Relaxed structures: Pd2GeSi

Films of Pd2GeSi with (100) faces were cut to different thicknesses. Each has the bulk's composition, and bare surfaces. Indices refer to the conventional cell of the ordered crystal (Pmn21). The in-plane lattice was held at the bulk's, and all atoms relaxed.

The (100) surface of Pd2GeSi (Pmn21), 6.9 Å film, relaxed in PBEsol (VASP):
16
Lattice="5.7017 0 0 0 6.1571 0 0 0 18.176" pbc="T T F"
Ge 2.444 2.675 6.498
Si 5.297 0.314 6.712
Pd 4.348 4.275 6.685
Pd 1.439 4.984 6.684
Pd 4.289 1.907 8.224
Si 0.378 3.516 8.172
Ge 3.187 5.751 8.234
Pd 1.318 1.206 8.259
Ge 2.515 2.673 9.942
Pd 4.384 4.285 9.917
Si 5.324 0.437 10.004
Pd 1.412 4.985 9.952
Pd 1.354 1.197 11.491
Pd 4.263 1.905 11.492
Si 0.404 3.392 11.464
Ge 3.258 5.754 11.678
